Relaxed structures: MgCo7O8

A uniaxial stress strained MgCo7O8 along [0001]. Positive strain is tensile. The atoms and the rest of the lattice relaxed, so that the only stress is the imposed one.

MgCo7O8 (P3m1), -0.75% uniaxial strain along [0001], spin-polarized, not the ground state, relaxed in PBE (VASP):
{"group": "P3m1", "cell": {"a": 3.247, "c": 20.703}, "sites": [["Co", "1b", "1/3", "2/3", 0.0007], ["Co", "1b", "1/3", "2/3", 0.2504], ["Co", "1b", "1/3", "2/3", 0.4999], ["Co", "1c", "2/3", "1/3", 0.1256], ["Co", "1c", "2/3", "1/3", 0.3753], ["Co", "1c", "2/3", "1/3", 0.6237], ["Co", "1c", "2/3", "1/3", 0.8762], ["Mg", "1b", "1/3", "2/3", 0.7473], ["O", "1b", "1/3", "2/3", 0.0956], ["O", "1b", "1/3", "2/3", 0.3453], ["O", "1b", "1/3", "2/3", 0.5953], ["O", "1b", "1/3", "2/3", 0.844], ["O", "1c", "2/3", "1/3", 0.2204], ["O", "1c", "2/3", "1/3", 0.4702], ["O", "1c", "2/3", "1/3", 0.72], ["O", "1c", "2/3", "1/3", 0.9706]]}

MgCo7O8 (P3m1), +0.75% uniaxial strain along [0001], spin-polarized, not the ground state, relaxed in PBE (VASP):
{"group": "P3m1", "cell": {"a": 3.23, "c": 21.016}, "sites": [["Co", "1b", "1/3", "2/3", 0.0013], ["Co", "1b", "1/3", "2/3", 0.2509], ["Co", "1b", "1/3", "2/3", 0.5004], ["Co", "1c", "2/3", "1/3", 0.1261], ["Co", "1c", "2/3", "1/3", 0.3758], ["Co", "1c", "2/3", "1/3", 0.6242], ["Co", "1c", "2/3", "1/3", 0.8767], ["Mg", "1b", "1/3", "2/3", 0.7478], ["O", "1b", "1/3", "2/3", 0.0951], ["O", "1b", "1/3", "2/3", 0.3448], ["O", "1b", "1/3", "2/3", 0.5947], ["O", "1b", "1/3", "2/3", 0.8436], ["O", "1c", "2/3", "1/3", 0.2199], ["O", "1c", "2/3", "1/3", 0.4696], ["O", "1c", "2/3", "1/3", 0.7196], ["O", "1c", "2/3", "1/3", 0.9701]]}

MgCo7O8 (P3m1), +1.5% uniaxial strain along [0001], spin-polarized, not the ground state, relaxed in PBE (VASP):
{"group": "P3m1", "cell": {"a": 3.222, "c": 21.172}, "sites": [["Co", "1b", "1/3", "2/3", 0.0015], ["Co", "1b", "1/3", "2/3", 0.2512], ["Co", "1b", "1/3", "2/3", 0.5006], ["Co", "1c", "2/3", "1/3", 0.1263], ["Co", "1c", "2/3", "1/3", 0.376], ["Co", "1c", "2/3", "1/3", 0.6245], ["Co", "1c", "2/3", "1/3", 0.877], ["Mg", "1b", "1/3", "2/3", 0.748], ["O", "1b", "1/3", "2/3", 0.0949], ["O", "1b", "1/3", "2/3", 0.3445], ["O", "1b", "1/3", "2/3", 0.5944], ["O", "1b", "1/3", "2/3", 0.8434], ["O", "1c", "2/3", "1/3", 0.2197], ["O", "1c", "2/3", "1/3", 0.4693], ["O", "1c", "2/3", "1/3", 0.7194], ["O", "1c", "2/3", "1/3", 0.9699]]}

MgCo7O8 (P3m1), +1.5% uniaxial strain along [0001], other dimensions held, spin-polarized, not the ground state, relaxed in PBE (VASP):
{"group": "P3m1", "cell": {"a": 3.238, "c": 21.172}, "sites": [["Co", "1b", "1/3", "2/3", 0.0014], ["Co", "1b", "1/3", "2/3", 0.2511], ["Co", "1b", "1/3", "2/3", 0.5004], ["Co", "1c", "2/3", "1/3", 0.1262], ["Co", "1c", "2/3", "1/3", 0.3759], ["Co", "1c", "2/3", "1/3", 0.6243], ["Co", "1c", "2/3", "1/3", 0.8769], ["Mg", "1b", "1/3", "2/3", 0.7479], ["O", "1b", "1/3", "2/3", 0.095], ["O", "1b", "1/3", "2/3", 0.3447], ["O", "1b", "1/3", "2/3", 0.5945], ["O", "1b", "1/3", "2/3", 0.8436], ["O", "1c", "2/3", "1/3", 0.2199], ["O", "1c", "2/3", "1/3", 0.4695], ["O", "1c", "2/3", "1/3", 0.7195], ["O", "1c", "2/3", "1/3", 0.9701]]}
